Magnetic moments of Gd3Si2P4 (C2/c)

The starting structure is that of Eu3Ga2P4 (C2/c), with Eu replaced by Gd, and Ga replaced by Si.

VASP relaxed the atoms and the lattice in PBE+U, with PBE PAW potentials (Si, P, Gd), a 520 eV cutoff, Gaussian smearing of 0.1 eV, U = 6 eV on Gd f and 3×3×5 k-points along the computed cell's own vectors. The spins are collinear and spin–orbit coupling is left out, so no moment has an orbital part. An atom's moment is the part within a sphere round it, so the atoms' moments needn't add up to the cell's. In a test, a search of spin orders like the one below ended with antiparallel spins for three in four known antiferromagnets, and with parallel ones for seven in eight ferromagnets.

Computing times, on virtual CPUs of a shared Intel Xeon server
Method | k-points | Work | Runs | Total CPU time
PBE+U (VASP) | 3×3×5 | 1 cell of 18 atoms, relaxed | 5 | 16 h
A total includes any relaxation, mostly from another method's geometry, and further runs for band edges, spin states, other properties or references, whose cells and meshes can differ.

A machine-learned potential finds that the relaxed structure, once disturbed, distorts and gains about 85 meV per atom or more. The atoms moved far, or the cell changed much in shape, as it relaxed. So its bonds may not be those of the starting structure. The PBE+U formation energy is against the pure elements, each relaxed by the same method, and has no fitted corrections. In a test on known compounds, such values lay typically 0.05 eV per atom from measured enthalpies, and over 0.18 in one case of ten. It doesn't show whether the crystal is stable against other compounds.

The crystal is monoclinic (C2/c). Its 18-atom cell in JSON:
{"lattice_angstrom": [[6.0711, -5.4877, -0.063], [6.0711, 5.4877, -0.063], [-0.1447, 0.0, 5.8291]], "species": ["Si", "Si", "Si", "Si", "P", "P", "P", "P", "P", "P", "P", "P", "Gd", "Gd", "Gd", "Gd", "Gd", "Gd"], "fractional": [[0.3034, 0.1084, 0.5192], [0.8916, 0.6966, 0.9808], [0.6966, 0.8916, 0.4808], [0.1084, 0.3034, 0.0192], [0.5293, 0.2523, 0.5281], [0.7477, 0.4707, 0.9719], [0.4707, 0.7477, 0.4719], [0.2523, 0.5293, 0.0281], [0.2533, 0.0513, 0.8963], [0.9487, 0.7467, 0.6037], [0.7467, 0.9487, 0.1037], [0.0513, 0.2533, 0.3963], [0.4982, 0.7453, 0.9748], [0.2547, 0.5018, 0.5252], [0.5018, 0.2547, 0.0252], [0.7453, 0.4982, 0.4748], [0.8817, 0.1183, 0.75], [0.1183, 0.8817, 0.25]]}

Spin moments in μB, in the same order of atoms:
PBE+U: −0.01 −0.01 −0.01 −0.01 −0.04 −0.04 −0.04 −0.04 −0.03 −0.03 −0.03 −0.03 6.94 6.94 6.94 6.94 6.99 6.99

Net spin moment of the 18-atom cell: PBE+U gives 43.73 μB
Formation energy: PBE+U gives −0.744 eV/atom
Volume: PBE+U gives 21.57 Å³ per atom

In PBE+U the state given has parallel spins, and no gap or one of under 0.1 eV. Its spins started with sizes of 7 μB on Gd. The crystal was first relaxed from a start with parallel spins, and two other patterns of signs were then tried at that geometry. The first state is the one given. The nearest other had antiparallel spins that don't cancel, with a net moment of 29.35 μB for this cell, and lay 5 meV per atom of Gd above it. So small a difference leaves the true order open. The relaxation kept the symmetry of the atoms and their starting spins. Any distortions of under 0.02 Å were then averaged out.